PbSr4O5 (C2/m)

This crystal was modelled from BaSr4O5 (C2/m) by replacing Ba by Pb.

Structure relaxed by r2SCAN in the program VASP. Also run on that structure: the hybrid HSE06 (VASP). Relaxed separately: PBEsol (VASP) and the machine-learned potential PET-MAD-S 1.6.

Computing times, on virtual CPUs of a shared Intel Xeon server
Method | k-points | One run
r2SCAN (VASP) | 7×7×7 | not given
r2SCAN (GPAW) | 7×7×7 | 27 min on 8 CPUs
PBEsol (VASP) | 7×7×7 | not given
HSE06 (VASP) | 4×4×4 | not given
PET-MAD-S 1.6 | n/a | under 1 s on 1 CPU
One run is the wall time to compute the 10-atom cell from scratch, at fixed geometry with those k-points, plus any analysis of its bands, orbitals and charges, which differs between methods.

Spin-orbit coupling is left out of the properties listed below, though the crystal holds Pb.

Property | Method and value
Band gap (eV) | r2SCAN gives 3.25, HSE06 gives 3.92, PBEsol gives 2.87
Formation energy (eV/atom) | r2SCAN gives −2.642, PBEsol gives −2.486
Volume per atom (Å³) | r2SCAN gives 17.34, PBEsol gives 16.99, PET-MAD-S 1.6 gives 17.26
Bulk modulus (GPa) | PET-MAD-S 1.6 gives 92

In r2SCAN the gap is nearly direct; the valence edge is mainly O p and Pb s; the conduction edge is mainly O p and Pb p.

At 0 K, PET-MAD-S 1.6 finds a vibration that is very soft or unstable.

The crystal is monoclinic (C2/m). Its primitive cell in extended XYZ format, in Å:
10
Lattice="0 -3.6623 0 -6.0741 1.8312 0.001 -1.643 1.8312 -7.7969" pbc="T T T"
O -3.859 1.831 -3.898
O -6.613 0 -5.418
O -1.104 0 -2.378
O -3.375 0 -6.986
O -4.342 0 -0.81
Sr -2.725 -1.831 -1.559
Sr -4.992 1.831 -6.236
Sr -5.502 0 -3.094
Sr -2.216 0 -4.702
Pb 0 0 0

Sr has 6 O at 2.56 to 2.60 Å; Pb has 6 O at 2.62 to 2.65 Å.